Relaxed structures: VCoSi

In VCoSi, every V atom was replaced by Mo or Hf. Each began in the structure of VCoSi, and the atoms and the lattice relaxed within its symmetry.

HfCoSi (F-43m), held on the lattice of VCoSi, spin-polarized, relaxed in PBEsol (VASP):
{"group": "F-43m", "cell": {"a": 5.362}, "sites": [["Co", "4a", 0, 0, 0], ["Hf", "4d", 0.25, 0.25, 0.75], ["Si", "4c", 0.25, 0.25, 0.25]]}
